CoRu3Pd4Si4 (I-42m)

CoRu3Pd4Si4 was built from CoPdSi (P4/nmm) by replacing 75% of the Co by Ru in an ordered pattern.

Method
We optimised the atoms and lattice with plane-wave r2SCAN, keeping the symmetry. For comparison we relaxed it with the hybrid HSE06 and PBEsol.

Computing times, on virtual CPUs of a shared Intel Xeon server
Method | k-points | One run
r2SCAN | 7×7×7 | 3.4 min on 2 CPUs
PBEsol | 7×7×7 | 2.9 min on 1 CPU
r2SCAN+rVV10 | 7×7×7 | 2.3 min on 2 CPUs
HSE06 | 7×7×7 | 3.3 min on 16 CPUs
HSE12s | 7×7×7 | 3.4 min on 16 CPUs
PBEsol+DMFT (w2dynamics) | 8×8×8 | not given
One run is the wall time to compute the 12-atom cell from scratch, at fixed geometry with those k-points, plus any analysis of its bands, orbitals and charges, which differs between methods. DMFT's k-points and times are for primitive cells, which can have fewer atoms, and one run covers its bands and all the iterations of its loop.

r2SCAN tends to overstate a metal's moments. HSE06 tends to make a metal's bands too wide and its moments too large, so a GGA is often nearer to measurement. The density of states is a broadened average over interpolated bands, and can be 20% or more from the value at the Fermi level itself. The spins were started parallel, and another order may lie lower.

Structure
The crystal is tetragonal (I-42m). Its primitive cell in extended XYZ format, in Å:
12
Lattice="-3.7007 3.7007 0 -3.7007 -3.7007 0 3.7007 0 6.1876" pbc="T T T"
Si 1.85 0.024 4.666
Si -1.85 -0.024 4.666
Si -3.725 -1.85 1.521
Si -3.676 1.85 1.521
Ru 0 0 0
Ru -3.701 0 0
Ru -1.85 -1.85 0
Co -1.85 1.85 0
Pd -5.551 -0.046 2.324
Pd -1.85 0.046 2.324
Pd 0.046 1.85 3.863
Pd -0.046 -1.85 3.863

Properties
Property | r2SCAN | HSE06 | PBEsol
Formation energy (eV/atom) | −0.365 | n/a | −0.405
Spin moment per atom (μB) | 0.28 | 0.38 | 0.10
Volume per atom (Å³) | 14.12 | n/a | 13.77
Bulk modulus (GPa) | n/a | n/a | 201
Density of states within 0.4 eV of E_F (states/eV per atom) | 0.68 | 0.37 | 0.90
Shear modulus (GPa) | n/a | n/a | 39

It has no band gap in r2SCAN. It has none in HSE06 or HSE12s either. Dynamical mean-field theory (PBEsol+DMFT in w2dynamics; U = 7.3 eV and J = 0.88 eV on Co d; U = 5.1 eV and J = 0.7 eV on Pd d; U = 4.7 eV and J = 0.62 eV on Ru d) describes the paramagnet at 600 K. Such results depend on U and J. The paramagnet is a Fermi liquid. It has a mass enhancement of 1.4 and no large unscreened d moment.

Stability
At 0 K, r2SCAN finds it unstable, with imaginary vibration at the zone centre (down to 206i cm⁻¹), though PBEsol finds no imaginary vibration at the zone centre.